Relaxed structures: Cu2GaAlO4

Biaxial strain was applied to Cu2GaAlO4 in the (0001) plane. Positive strain is tensile. The atoms and the rest of the lattice relaxed, so that the only stress is the imposed one.

Cu2GaAlO4 (P-3m1), relaxed in optB88-vdW (VASP):
{"group": "P-3m1", "cell": {"a": 2.935, "c": 11.485}, "sites": [["Al", "1b", 0, 0, 0.5], ["Cu", "2d", "1/3", "2/3", 0.7462], ["Ga", "1a", 0, 0, 0], ["O", "2d", "1/3", "2/3", 0.5827], ["O", "2d", "1/3", "2/3", 0.9092]]}

Cu2GaAlO4 (P-3m1), relaxed in revTPSS (VASP):
{"group": "P-3m1", "cell": {"a": 2.907, "c": 11.508}, "sites": [["Al", "1b", 0, 0, 0.5], ["Cu", "2d", "1/3", "2/3", 0.7462], ["Ga", "1a", 0, 0, 0], ["O", "2d", "1/3", "2/3", 0.5828], ["O", "2d", "1/3", "2/3", 0.9092]]}

Cu2GaAlO4 (P-3m1), -0.8% biaxial strain in the (0001) plane, relaxed in r2SCAN (VASP):
{"group": "P-3m1", "cell": {"a": 2.884, "c": 11.436}, "sites": [["Al", "1b", 0, 0, 0.5], ["Cu", "2d", "1/3", "2/3", 0.7462], ["Ga", "1a", 0, 0, 0], ["O", "2d", "1/3", "2/3", 0.5832], ["O", "2d", "1/3", "2/3", 0.9088]]}

Cu2GaAlO4 (P-3m1), -0.8% biaxial strain in the (0001) plane, relaxed in PBEsol (Quantum ESPRESSO) (doubtful):
{"group": "P-3m1", "cell": {"a": 2.883, "c": 11.401}, "sites": [["Al", "1b", 0, 0, 0.5], ["Cu", "2d", "1/3", "2/3", 0.7464], ["Ga", "1a", 0, 0, 0], ["O", "2d", "1/3", "2/3", 0.584], ["O", "2d", "1/3", "2/3", 0.9083]]}

Cu2GaAlO4 (P-3m1), -0.8% biaxial strain in the (0001) plane, relaxed in optB88-vdW (VASP):
{"group": "P-3m1", "cell": {"a": 2.911, "c": 11.518}, "sites": [["Al", "1b", 0, 0, 0.5], ["Cu", "2d", "1/3", "2/3", 0.7462], ["Ga", "1a", 0, 0, 0], ["O", "2d", "1/3", "2/3", 0.583], ["O", "2d", "1/3", "2/3", 0.9087]]}

Cu2GaAlO4 (P-3m1), -0.8% biaxial strain in the (0001) plane, relaxed in revTPSS (VASP):
{"group": "P-3m1", "cell": {"a": 2.884, "c": 11.542}, "sites": [["Al", "1b", 0, 0, 0.5], ["Cu", "2d", "1/3", "2/3", 0.7461], ["Ga", "1a", 0, 0, 0], ["O", "2d", "1/3", "2/3", 0.5831], ["O", "2d", "1/3", "2/3", 0.9087]]}

Cu2GaAlO4 (P-3m1), -0.8% biaxial strain in the (0001) plane, relaxed in LDA (CP2K):
{"group": "P-3m1", "cell": {"a": 2.859, "c": 11.351}, "sites": [["Al", "1b", 0, 0, 0.5], ["Cu", "2d", "1/3", "2/3", 0.7459], ["Ga", "1a", 0, 0, 0], ["O", "2d", "1/3", "2/3", 0.5832], ["O", "2d", "1/3", "2/3", 0.9081]]}

Cu2GaAlO4 (P-3m1), +0.8% biaxial strain in the (0001) plane, relaxed in r2SCAN (VASP):
{"group": "P-3m1", "cell": {"a": 2.931, "c": 11.37}, "sites": [["Al", "1b", 0, 0, 0.5], ["Cu", "2d", "1/3", "2/3", 0.7463], ["Ga", "1a", 0, 0, 0], ["O", "2d", "1/3", "2/3", 0.5825], ["O", "2d", "1/3", "2/3", 0.9097]]}

Cu2GaAlO4 (P-3m1), +0.8% biaxial strain in the (0001) plane, relaxed in PBEsol (Quantum ESPRESSO) (doubtful):
{"group": "P-3m1", "cell": {"a": 2.93, "c": 11.33}, "sites": [["Al", "1b", 0, 0, 0.5], ["Cu", "2d", "1/3", "2/3", 0.7466], ["Ga", "1a", 0, 0, 0], ["O", "2d", "1/3", "2/3", 0.5833], ["O", "2d", "1/3", "2/3", 0.9093]]}

Cu2GaAlO4 (P-3m1), +0.8% biaxial strain in the (0001) plane, relaxed in optB88-vdW (VASP):
{"group": "P-3m1", "cell": {"a": 2.958, "c": 11.453}, "sites": [["Al", "1b", 0, 0, 0.5], ["Cu", "2d", "1/3", "2/3", 0.7463], ["Ga", "1a", 0, 0, 0], ["O", "2d", "1/3", "2/3", 0.5825], ["O", "2d", "1/3", "2/3", 0.9097]]}

Cu2GaAlO4 (P-3m1), +0.8% biaxial strain in the (0001) plane, relaxed in revTPSS (VASP):
{"group": "P-3m1", "cell": {"a": 2.93, "c": 11.474}, "sites": [["Al", "1b", 0, 0, 0.5], ["Cu", "2d", "1/3", "2/3", 0.7463], ["Ga", "1a", 0, 0, 0], ["O", "2d", "1/3", "2/3", 0.5825], ["O", "2d", "1/3", "2/3", 0.9097]]}

Cu2GaAlO4 (P-3m1), +0.8% biaxial strain in the (0001) plane, relaxed in LDA (CP2K):
{"group": "P-3m1", "cell": {"a": 2.905, "c": 11.283}, "sites": [["Al", "1b", 0, 0, 0.5], ["Cu", "2d", "1/3", "2/3", 0.7461], ["Ga", "1a", 0, 0, 0], ["O", "2d", "1/3", "2/3", 0.5827], ["O", "2d", "1/3", "2/3", 0.9091]]}

Cu2GaAlO4 (P-3m1), +1.6% biaxial strain in the (0001) plane, relaxed in r2SCAN (VASP):
{"group": "P-3m1", "cell": {"a": 2.954, "c": 11.337}, "sites": [["Al", "1b", 0, 0, 0.5], ["Cu", "2d", "1/3", "2/3", 0.7463], ["Ga", "1a", 0, 0, 0], ["O", "2d", "1/3", "2/3", 0.5822], ["O", "2d", "1/3", "2/3", 0.9102]]}

Cu2GaAlO4 (P-3m1), +1.6% biaxial strain in the (0001) plane, relaxed in PBEsol (Quantum ESPRESSO) (doubtful):
{"group": "P-3m1", "cell": {"a": 2.953, "c": 11.296}, "sites": [["Al", "1b", 0, 0, 0.5], ["Cu", "2d", "1/3", "2/3", 0.7466], ["Ga", "1a", 0, 0, 0], ["O", "2d", "1/3", "2/3", 0.5829], ["O", "2d", "1/3", "2/3", 0.9098]]}

Cu2GaAlO4 (P-3m1), +1.6% biaxial strain in the (0001) plane, relaxed in optB88-vdW (VASP):
{"group": "P-3m1", "cell": {"a": 2.982, "c": 11.419}, "sites": [["Al", "1b", 0, 0, 0.5], ["Cu", "2d", "1/3", "2/3", 0.7464], ["Ga", "1a", 0, 0, 0], ["O", "2d", "1/3", "2/3", 0.5821], ["O", "2d", "1/3", "2/3", 0.9101]]}

Cu2GaAlO4 (P-3m1), +1.6% biaxial strain in the (0001) plane, relaxed in revTPSS (VASP):
{"group": "P-3m1", "cell": {"a": 2.954, "c": 11.44}, "sites": [["Al", "1b", 0, 0, 0.5], ["Cu", "2d", "1/3", "2/3", 0.7464], ["Ga", "1a", 0, 0, 0], ["O", "2d", "1/3", "2/3", 0.5822], ["O", "2d", "1/3", "2/3", 0.9102]]}

Cu2GaAlO4 (P-3m1), +1.6% biaxial strain in the (0001) plane, relaxed in LDA (CP2K):
{"group": "P-3m1", "cell": {"a": 2.928, "c": 11.248}, "sites": [["Al", "1b", 0, 0, 0.5], ["Cu", "2d", "1/3", "2/3", 0.7462], ["Ga", "1a", 0, 0, 0], ["O", "2d", "1/3", "2/3", 0.5824], ["O", "2d", "1/3", "2/3", 0.9096]]}

Cu2GaAlO4 (P-3m1), +1.6% biaxial strain in the (0001) plane, other dimensions held, relaxed in r2SCAN (VASP):
{"group": "P-3m1", "cell": {"a": 2.954, "c": 11.406}, "sites": [["Al", "1b", 0, 0, 0.5], ["Cu", "2d", "1/3", "2/3", 0.7463], ["Ga", "1a", 0, 0, 0], ["O", "2d", "1/3", "2/3", 0.5823], ["O", "2d", "1/3", "2/3", 0.9101]]}

Cu2GaAlO4 (P-3m1), +1.6% biaxial strain in the (0001) plane, other dimensions held, relaxed in PBEsol (Quantum ESPRESSO) (doubtful):
{"group": "P-3m1", "cell": {"a": 2.953, "c": 11.361}, "sites": [["Al", "1b", 0, 0, 0.5], ["Cu", "2d", "1/3", "2/3", 0.7467], ["Ga", "1a", 0, 0, 0], ["O", "2d", "1/3", "2/3", 0.5831], ["O", "2d", "1/3", "2/3", 0.9097]]}

Cu2GaAlO4 (P-3m1), +1.6% biaxial strain in the (0001) plane, other dimensions held, relaxed in optB88-vdW (VASP):
{"group": "P-3m1", "cell": {"a": 2.982, "c": 11.486}, "sites": [["Al", "1b", 0, 0, 0.5], ["Cu", "2d", "1/3", "2/3", 0.7464], ["Ga", "1a", 0, 0, 0], ["O", "2d", "1/3", "2/3", 0.5822], ["O", "2d", "1/3", "2/3", 0.91]]}

Cu2GaAlO4 (P-3m1), +1.6% biaxial strain in the (0001) plane, other dimensions held, relaxed in revTPSS (VASP):
{"group": "P-3m1", "cell": {"a": 2.954, "c": 11.508}, "sites": [["Al", "1b", 0, 0, 0.5], ["Cu", "2d", "1/3", "2/3", 0.7464], ["Ga", "1a", 0, 0, 0], ["O", "2d", "1/3", "2/3", 0.5823], ["O", "2d", "1/3", "2/3", 0.9101]]}

Cu2GaAlO4 (P-3m1), +1.6% biaxial strain in the (0001) plane, other dimensions held, relaxed in LDA (CP2K):
{"group": "P-3m1", "cell": {"a": 2.928, "c": 11.318}, "sites": [["Al", "1b", 0, 0, 0.5], ["Cu", "2d", "1/3", "2/3", 0.7462], ["Ga", "1a", 0, 0, 0], ["O", "2d", "1/3", "2/3", 0.5825], ["O", "2d", "1/3", "2/3", 0.9095]]}
